Ba2Cr2Ir4Ge3 (Cmcm)

The starting structure is that of Ba2Ir4Ge5 (Cmcm), with the Ge on one of its sites replaced by Cr.

VASP relaxed the atoms and the lattice in PBE, with PBE PAW potentials (Cr_pv, Ge_d, Ba_sv_GW, Ir), a 520 eV cutoff, Gaussian smearing of 0.1 eV and 5×5×2 k-points along the computed cell's own vectors. The spins are collinear and spin–orbit coupling is left out, so no moment has an orbital part. An atom's moment is the part within a sphere round it, so the atoms' moments needn't add up to the cell's. In a test, such moments on V to Ni lay typically 0.2 to 0.4 μB from measured ordered moments. In a test, a search of spin orders like the one below ended with antiparallel spins for three in four known antiferromagnets, and with parallel ones for seven in eight ferromagnets.

Computing times, on virtual CPUs of a shared server
Method | k-points | Work | Runs | Total CPU time
PBE (VASP) | 5×5×2 | 1 cell of 22 atoms, relaxed | 7 | 14 h
A total includes any relaxation, mostly from another method's geometry, and further runs for band edges, spin states, other properties or references, whose cells and meshes can differ.

A machine-learned potential finds that the relaxed structure, once disturbed, distorts and gains about 12 meV per atom or more. The PBE formation energy is against the pure elements, each relaxed by the same method, and has no fitted corrections. In a test on known compounds, such values lay typically 0.05 eV per atom from measured enthalpies, and over 0.18 in one case of ten. It doesn't show whether the crystal is stable against other compounds.

The crystal is orthorhombic (Cmcm). Its 22-atom cell in JSON:
{"lattice_angstrom": [[5.792, -3.4216, 0.0], [5.792, 3.4216, 0.0], [0.0, 0.0, 11.6908]], "species": ["Cr", "Cr", "Cr", "Cr", "Ge", "Ge", "Ge", "Ge", "Ge", "Ge", "Ba", "Ba", "Ba", "Ba", "Ir", "Ir", "Ir", "Ir", "Ir", "Ir", "Ir", "Ir"], "fractional": [[0.0814, 0.5389, 0.25], [0.5389, 0.0814, 0.75], [0.9186, 0.4611, 0.75], [0.4611, 0.9186, 0.25], [0.6609, 0.3391, 0.4255], [0.3391, 0.6609, 0.5745], [0.6609, 0.3391, 0.0745], [0.3391, 0.6609, 0.9255], [0.987, 0.013, 0.25], [0.013, 0.987, 0.75], [0.1998, 0.1998, 0.5], [0.1998, 0.1998, 0.0], [0.8002, 0.8002, 0.5], [0.8002, 0.8002, 0.0], [0.7593, 0.4917, 0.25], [0.4917, 0.7593, 0.75], [0.2407, 0.5083, 0.75], [0.5083, 0.2407, 0.25], [0.3104, 0.6896, 0.3642], [0.6896, 0.3104, 0.6358], [0.3104, 0.6896, 0.1358], [0.6896, 0.3104, 0.8642]]}

Spin moments in μB, in the same order of atoms:
PBE: 2.58 2.58 2.58 2.58 −0.01 −0.01 −0.01 −0.01 0.01 0.01 0.00 0.00 0.00 0.00 −0.24 −0.24 −0.24 −0.24 −0.01 −0.01 −0.01 −0.01

Net spin moment of the 22-atom cell: PBE gives 10.07 μB
Formation energy: PBE gives −0.139 eV/atom
Volume: PBE gives 21.06 Å³ per atom

In PBE the state given has parallel spins, and no gap or one of under 0.1 eV. Its spins started with sizes of 3 μB on Cr. The crystal was first relaxed from a start with parallel spins, and two other patterns of signs were then tried at that geometry. The first state is the one given. The nearest other had antiparallel spins that cancel, and lay within 1 meV per atom of Cr of it, above or below. So small a difference leaves the true order open. The relaxation kept the symmetry of the atoms and their starting spins. Any distortions of under 0.02 Å were then averaged out.